Crystal record: V4Ni2O9F3 (Amm2)

The starting structure is that of V2O3F (Amm2), with the V on one of its sites replaced by Ni.

VASP relaxed the atoms and the lattice in PBE+U, with PBE PAW potentials (O, F, V_pv, Ni_pv), a 520 eV cutoff, Gaussian smearing of 0.05 eV, U = 3.25 eV on V d, U = 6.2 eV on Ni d and 3×5×5 k-points along the computed cell's own vectors. r2SCAN was run once at that geometry, with no U, from the same starting spins. The spins are collinear and spin–orbit coupling is left out, so no moment has an orbital part. An atom's moment is the part within a sphere round it, so the atoms' moments needn't add up to the cell's. In a test, such moments on V to Ni lay typically 0.2 to 0.4 μB from measured ordered moments. In a test, a search of spin orders like the one below ended with antiparallel spins for three in four known antiferromagnets, and with parallel ones for seven in eight ferromagnets.

Computing times, on virtual CPUs of a shared Intel Xeon server
Method | k-points | Work | Runs | Total CPU time
PBE+U (VASP) | 3×5×5 | 1 cell of 18 atoms, relaxed | 15 | 8.3 h
r2SCAN (VASP) | 3×5×5 | 1 cell of 18 atoms, fixed geometry | 1 | 59 min
A total includes any relaxation, mostly from another method's geometry, and further runs for band edges, spin states, other properties or references, whose cells and meshes can differ.

The PBE+U formation energy is against the pure elements, each relaxed by the same method but with no U on V or Ni. It includes the fitted corrections of Wang et al. (2021) that the Materials Project uses: −0.687 eV for each O, −0.462 eV for each F, −1.700 eV for each V and −2.541 eV for each Ni. In a test on known compounds, such values lay typically 0.05 eV per atom from measured enthalpies, and over 0.18 in one case of ten. It doesn't show whether the crystal is stable against other compounds.

Net spin moment of the 18-atom cell: PBE+U gives 7.00 μB, r2SCAN gives 7.00 μB
Formation energy: PBE+U gives −2.290 eV/atom
Volume: PBE+U gives 10.95 Å³ per atom

In PBE+U the state given has parallel spins, and a gap at the computed k-points. Its spins started with sizes of 3 μB on V and 3 μB on Ni. The crystal was first relaxed from a start with parallel spins, and two other patterns of signs were then tried at that geometry. The first state is the one given. The nearest other had antiparallel spins that don't cancel, with a net moment of 1.00 μB for this cell, and lay 9 meV per atom of Ni or V above it. So small a difference leaves the true order open. The relaxation kept the symmetry of the atoms and their starting spins. Any distortions of under 0.02 Å were then averaged out.

The crystal is orthorhombic, Amm2 (No. 38), with a = 9.172 Å, b = 6.200 Å, c = 6.932 Å. These and the sites are of the conventional cell, and the computed one has 18 atoms.

Element | Site | Position | Spin moment in PBE+U (μB) | Spin moment in r2SCAN (μB)
O | 4c | 0.1648, 0, 0.8153 | −0.01 | 0.01
O | 8f | 0.3449, 0.2948, 0.0006 | −0.06 | −0.06
O | 4d | 0, 0.2803, 0.0171 | 0.01 | 0.06
O | 2b | 1/2, 0, 0.1948 | −0.07 | −0.08
F | 2b | 1/2, 0, 0.8091 | 0.00 | 0.01
F | 4c | 0.1753, 0, 0.1969 | 0.02 | 0.04
V | 4c | 0.3277, 0, 0.0018 | 1.16 | 1.22
V | 2a | 0, 0, 0.9513 | 0.20 | 0.23
V | 2b | 1/2, 0, 0.4493 | 1.04 | 0.96
Ni | 4c | 0.1658, 0, 0.5156 | 1.79 | 1.64